Relaxed structures from a DFT study of Pt on Zr's site in ZrO2 (Pca21)

They can include metastable forms and reference structures, such as a clean host or a free molecule. Learned potentials proposed many of the starting structures, and made any amorphous part.

A periodic cell (O64PtZr31, charge -3, atomic moments summing to 1 μB), relaxed in DD-RSH-CAM:
96
Lattice="10.5722 0 0 5.2861 -10.1442 0 5.2861 0 -10.1948" pbc="T T T"
Zr 15.978 -8.968 -10.182
Zr 13.347 -6.275 -10.188
Zr 18.702 -6.285 -10.185
Zr 10.723 -3.881 -10.187
Zr 16.028 -3.909 -10.161
Zr 13.376 -1.187 -10.164
Pt 10.628 -7.875 -9.802
O 14.633 -10.003 -8.91
O 17.316 -5.274 -8.922
O 12.04 -5.212 -8.887
O 14.681 -4.954 -8.921
O 9.355 -4.893 -8.912
O 11.938 -0.215 -8.925
O 19.78 -10.069 -8.838
O 6.787 -0.306 -8.787
O 16.561 -7.977 -8.371
O 13.899 -7.329 -8.433
O 6.009 -2.9 -8.369
O 11.311 -2.867 -8.396
O 8.684 -2.256 -8.375
O 13.98 -2.31 -8.428
O 8.608 -7.277 -8.331
O 11.293 -8.024 -7.89
Zr 18.34 -9.034 -7.669
Zr 15.703 -6.292 -7.656
Zr 10.391 -1.215 -7.653
Zr 5.137 -1.127 -7.691
Zr 13.052 -9.023 -7.618
Zr 10.393 -6.234 -7.578
Zr 7.759 -3.891 -7.645
Zr 13.07 -3.882 -7.624
O 14.43 -10.009 -6.355
O 6.466 -5.245 -6.382
O 9.111 -4.924 -6.355
O 14.42 -4.913 -6.391
O 11.793 -0.187 -6.401
O 9.157 -9.963 -6.325
O 11.762 -5.233 -6.331
O 6.497 -0.215 -6.285
O 7.234 -7.947 -5.872
O 15.153 -7.295 -5.908
O 4.575 -2.221 -5.876
O 7.237 -2.871 -5.836
O 12.515 -2.863 -5.822
O 9.88 -2.224 -5.839
O 12.566 -7.988 -5.732
O 9.878 -7.249 -5.74
Zr 16.05 -8.969 -5.121
Zr 10.799 -8.946 -5.064
Zr 8.106 -6.31 -5.066
Zr 13.383 -6.261 -5.117
Zr 5.478 -3.862 -5.118
Zr 13.427 -1.189 -5.076
Zr 10.748 -3.866 -5.036
Zr 8.111 -1.188 -5.042
O 12.062 -0.132 -3.885
O 9.441 -10.007 -3.799
O 14.745 -9.983 -3.823
O 6.78 -5.208 -3.838
O 12.059 -5.225 -3.801
O 9.412 -4.924 -3.8
O 14.697 -4.895 -3.845
O 6.821 -0.139 -3.753
O 13.952 -7.284 -3.454
O 6.06 -7.891 -3.41
O 8.679 -7.304 -3.29
O 11.318 -2.862 -3.261
O 6.026 -2.833 -3.331
O 8.691 -2.275 -3.344
O 3.383 -2.22 -3.293
O 11.324 -7.933 -3.236
Zr 5.116 -6.273 -2.613
Zr 7.73 -8.986 -2.505
Zr 10.407 -6.287 -2.525
Zr 7.777 -3.879 -2.542
Zr 13.057 -3.87 -2.51
Zr 5.165 -1.171 -2.511
Zr 10.428 -1.155 -2.452
Zr 13.151 -8.877 -2.447
O 1.376 -0.354 -1.377
O 8.972 -0.061 -1.384
O 11.775 -5.263 -1.263
O 6.438 -5.229 -1.284
O 3.856 -4.914 -1.26
O 9.099 -4.914 -1.267
O 9.152 -9.943 -1.247
O 14.811 -7.46 -1.225
O 6.433 -0.148 -1.233
O 7.233 -7.848 -0.875
O 7.178 -2.864 -0.779
O 4.55 -2.217 -0.755
O 12.438 -7.944 -0.671
O 9.85 -7.264 -0.73
O 1.947 -2.93 -0.689
O 9.864 -2.269 -0.73
Zr 2.747 -1.153 0

A periodic cell (O64PtZr31, charge -4), relaxed in DD-RSH-CAM:
96
Lattice="10.5722 0 0 5.2861 -10.1442 0 5.2861 0 -10.1948" pbc="T T T"
Zr 16.018 -3.904 -10.157
Zr 10.69 -3.834 -10.162
Zr 13.397 -1.161 -10.174
Zr 13.338 -6.293 -10.095
Pt 11.47 -8.039 -9.717
O 14.612 -9.996 -8.963
O 11.936 -0.195 -8.966
O 19.792 -10.069 -8.862
O 17.299 -5.264 -8.893
O 12.035 -5.169 -8.857
O 9.38 -4.931 -8.921
O 14.667 -4.94 -8.902
O 6.774 -0.436 -8.756
O 16.568 -7.969 -8.394
O 8.627 -7.261 -8.36
O 11.317 -2.85 -8.364
O 8.704 -2.298 -8.425
O 13.97 -2.294 -8.398
O 13.952 -7.254 -8.263
O 5.984 -2.937 -8.341
O 11.084 -8.191 -7.759
Zr 12.981 -8.994 -7.65
Zr 18.374 -9.01 -7.713
Zr 10.378 -1.197 -7.685
Zr 5.13 -1.145 -7.686
Zr 10.393 -6.28 -7.599
Zr 15.721 -6.285 -7.63
Zr 7.755 -3.894 -7.644
Zr 13.075 -3.889 -7.605
O 9.158 -9.975 -6.351
O 14.436 -10.013 -6.419
O 9.13 -4.924 -6.372
O 11.813 -0.209 -6.446
O 6.487 -5.259 -6.331
O 11.774 -5.263 -6.323
O 14.437 -4.902 -6.34
O 6.509 -0.228 -6.28
O 7.247 -7.957 -5.909
O 15.174 -7.283 -5.854
O 9.875 -2.227 -5.857
O 7.237 -2.886 -5.835
O 12.511 -2.887 -5.803
O 4.578 -2.232 -5.832
O 12.579 -7.988 -5.697
O 9.869 -7.226 -5.744
Zr 16.043 -8.992 -5.183
Zr 10.778 -8.937 -5.114
Zr 8.095 -6.299 -5.076
Zr 13.43 -6.275 -5.054
Zr 5.468 -3.898 -5.062
Zr 10.746 -3.886 -5.054
Zr 8.112 -1.194 -5.081
Zr 13.422 -1.203 -5.111
O 14.709 -10.001 -3.882
O 12.028 -0.17 -3.924
O 9.407 -10.006 -3.849
O 6.815 -5.209 -3.792
O 12.062 -5.237 -3.789
O 9.422 -4.931 -3.806
O 14.729 -4.942 -3.783
O 6.773 -0.16 -3.782
O 6.013 -7.936 -3.503
O 8.691 -7.328 -3.354
O 11.281 -7.94 -3.255
O 13.956 -7.304 -3.332
O 11.286 -2.869 -3.265
O 6.007 -2.833 -3.305
O 8.663 -2.261 -3.341
O 3.359 -2.218 -3.293
Zr 7.712 -8.996 -2.61
Zr 13.071 -8.939 -2.515
Zr 5.19 -6.383 -2.452
Zr 10.374 -6.287 -2.519
Zr 7.761 -3.87 -2.498
Zr 13.057 -3.885 -2.509
Zr 5.13 -1.169 -2.544
Zr 10.414 -1.154 -2.488
O 1.356 -0.314 -1.401
O 8.969 -0.028 -1.42
O 9.123 -9.898 -1.299
O 7.089 -7.585 -1.271
O 11.744 -5.265 -1.253
O 9.092 -4.908 -1.265
O 6.415 -0.15 -1.276
O 6.394 -5.109 -1.243
O 3.804 -4.833 -1.233
O 4.361 -7.267 -0.908
O 4.533 -2.168 -0.763
O 12.428 -7.95 -0.73
O 9.791 -7.276 -0.694
O 1.914 -2.908 -0.695
O 7.179 -2.817 -0.743
O 9.86 -2.248 -0.73
Zr 10.696 -8.973 -0.015
Zr 13.418 -6.289 -0.005
Zr 2.729 -1.133 -0.033

A periodic cell (O64PtZr31, charge -3, atomic moments summing to 0.9 μB), relaxed in HSE06:
96
Lattice="10.5722 0 0 5.2861 -10.1442 0 5.2861 0 -10.1948" pbc="T T T"
Zr 15.979 -8.971 -10.189
Zr 13.335 -6.28 -10.189
Zr 18.723 -6.293 -10.188
Zr 16.031 -3.923 -10.172
Zr 13.382 -1.181 -10.174
Pt 10.626 -7.87 -9.807
O 14.622 -9.996 -8.915
O 19.786 -10.035 -8.862
O 17.301 -5.301 -8.922
O 12.03 -5.211 -8.888
O 9.341 -4.873 -8.915
O 14.663 -4.944 -8.918
O 11.928 -0.234 -8.925
O 6.77 -0.299 -8.803
O 16.549 -7.998 -8.356
O 13.892 -7.321 -8.411
O 5.995 -2.913 -8.362
O 11.305 -2.878 -8.385
O 13.972 -2.277 -8.406
O 8.675 -2.248 -8.368
O 8.601 -7.262 -8.308
O 11.278 -8.034 -7.903
Zr 18.338 -9.036 -7.677
Zr 15.702 -6.292 -7.663
Zr 7.753 -3.897 -7.655
Zr 10.39 -1.217 -7.659
Zr 5.134 -1.117 -7.706
Zr 13.05 -9.032 -7.624
Zr 10.394 -6.221 -7.588
Zr 13.075 -3.879 -7.632
O 14.443 -10 -6.36
O 6.482 -5.262 -6.376
O 9.125 -4.905 -6.355
O 14.439 -4.898 -6.385
O 11.808 -0.206 -6.394
O 9.172 -9.946 -6.336
O 11.781 -5.237 -6.342
O 6.506 -0.23 -6.29
O 7.243 -7.96 -5.859
O 15.159 -7.284 -5.892
O 4.58 -2.207 -5.863
O 7.244 -2.882 -5.829
O 12.521 -2.869 -5.816
O 9.883 -2.216 -5.831
O 12.573 -8.002 -5.732
O 9.894 -7.228 -5.723
Zr 16.048 -8.971 -5.127
Zr 10.797 -8.946 -5.068
Zr 8.105 -6.305 -5.072
Zr 13.38 -6.256 -5.13
Zr 5.478 -3.861 -5.124
Zr 13.425 -1.184 -5.085
Zr 10.747 -3.87 -5.047
Zr 8.111 -1.185 -5.046
O 12.041 -0.147 -3.876
O 9.42 -9.992 -3.805
O 14.728 -9.969 -3.825
O 6.765 -5.212 -3.836
O 12.042 -5.238 -3.808
O 9.396 -4.911 -3.803
O 14.679 -4.876 -3.844
O 6.805 -0.146 -3.756
O 13.944 -7.271 -3.456
O 6.057 -7.894 -3.406
O 8.668 -7.3 -3.281
O 11.313 -2.871 -3.257
O 6.023 -2.838 -3.315
O 8.687 -2.257 -3.325
O 3.378 -2.212 -3.286
O 11.32 -7.941 -3.225
Zr 5.118 -6.265 -2.629
Zr 7.724 -8.991 -2.513
Zr 10.406 -6.284 -2.532
Zr 7.781 -3.881 -2.543
Zr 13.059 -3.879 -2.519
Zr 5.163 -1.164 -2.521
Zr 10.43 -1.149 -2.462
Zr 13.158 -8.874 -2.449
O 1.376 -0.36 -1.37
O 8.993 -0.048 -1.379
O 9.161 -9.931 -1.255
O 11.796 -5.287 -1.267
O 6.455 -5.243 -1.288
O 3.88 -4.914 -1.267
O 9.113 -4.908 -1.265
O 14.826 -7.483 -1.243
O 6.45 -0.157 -1.239
O 7.213 -7.881 -0.852
O 7.189 -2.873 -0.761
O 9.846 -7.259 -0.721
O 1.961 -2.952 -0.679
O 9.873 -2.266 -0.722
O 4.557 -2.207 -0.746
O 12.446 -7.958 -0.649
Zr 5.44 -3.885 0
Zr 2.749 -1.153 -0.006
